Relaxed structures: Rh2PtIn

Films of Rh2PtIn with (100) faces were cut to different thicknesses. Each has the bulk's composition, and bare surfaces. Indices refer to the conventional cell of the ordered crystal (I4/mmm). On the tetragonal axes of the simpler crystal in which In and Pt aren't told apart, (100) is of the type {110}. The in-plane lattice was held at the bulk's, and all atoms relaxed.

The (100) surface of Rh2PtIn (I4/mmm), 4.0 Å film, relaxed in r2SCAN:
8
Lattice="7.6224 0 0 0 4.0306 0 0 0 15.005" pbc="T T F"
In 0 2.015 6.153
Rh 2.104 0 6.668
Rh 5.519 0 6.668
Pt 3.811 2.015 6.784
Pt 0 0 8.22
Rh 1.708 2.015 8.337
Rh 5.915 2.015 8.337
In 3.811 0 8.852

The (100) surface of Rh2PtIn (I4/mmm), 4.0 Å film, relaxed in PBEsol:
8
Lattice="7.58 0 0 0 4.0087 0 0 0 15.005" pbc="T T F"
In 0 2.004 6.153
Rh 2.093 0 6.671
Rh 5.487 0 6.671
Pt 3.79 2.004 6.782
Pt 0 0 8.223
Rh 1.697 2.004 8.334
Rh 5.883 2.004 8.334
In 3.79 0 8.852

The (100) surface of Rh2PtIn (I4/mmm), 6.0 Å film, relaxed in r2SCAN:
12
Lattice="7.6224 0 0 0 4.0306 0 0 0 17.0099" pbc="T T F"
In 0 2.015 6.248
Rh 1.909 0 6.635
Rh 5.713 0 6.635
Pt 3.811 2.015 6.667
Pt 0 0 8.505
In 3.811 0 8.505
Rh 1.745 2.015 8.505
Rh 5.878 2.015 8.505
Pt 3.811 2.015 10.343
Rh 1.909 0 10.375
Rh 5.713 0 10.375
In 0 2.015 10.762

The (100) surface of Rh2PtIn (I4/mmm), 6.0 Å film, relaxed in PBEsol:
12
Lattice="7.58 0 0 0 4.0087 0 0 0 17.0099" pbc="T T F"
In 0 2.004 6.256
Rh 1.905 0 6.644
Rh 5.675 0 6.644
Pt 3.79 2.004 6.67
Pt 0 0 8.505
In 3.79 0 8.505
Rh 1.741 2.004 8.505
Rh 5.839 2.004 8.505
Pt 3.79 2.004 10.34
Rh 1.905 0 10.366
Rh 5.675 0 10.366
In 0 2.004 10.754

The (100) surface of Rh2PtIn (I4/mmm), 8.0 Å film, relaxed in r2SCAN:
16
Lattice="7.6224 0 0 0 4.0306 0 0 0 19.0149" pbc="T T F"
In 0 2.015 6.29
Rh 1.952 0 6.631
Rh 5.67 0 6.631
Pt 3.811 2.015 6.599
Pt 0 0 8.452
Rh 1.867 2.015 8.484
Rh 5.756 2.015 8.484
In 3.811 0 8.563
Rh 1.944 0 10.531
Rh 5.678 0 10.531
In 0 2.015 10.452
Pt 3.811 2.015 10.563
Pt 0 0 12.416
Rh 1.859 2.015 12.384
Rh 5.763 2.015 12.384
In 3.811 0 12.725

The (100) surface of Rh2PtIn (I4/mmm), 8.0 Å film, relaxed in PBEsol:
16
Lattice="7.58 0 0 0 4.0087 0 0 0 19.0149" pbc="T T F"
In 0 2.004 6.301
Rh 1.949 0 6.645
Rh 5.631 0 6.645
Pt 3.79 2.004 6.607
Pt 0 0 8.458
Rh 1.86 2.004 8.485
Rh 5.72 2.004 8.485
In 3.79 0 8.575
In 0 2.004 10.44
Rh 1.93 0 10.53
Rh 5.65 0 10.53
Pt 3.79 2.004 10.557
Pt 0 0 12.408
Rh 1.841 2.004 12.37
Rh 5.739 2.004 12.37
In 3.79 0 12.714
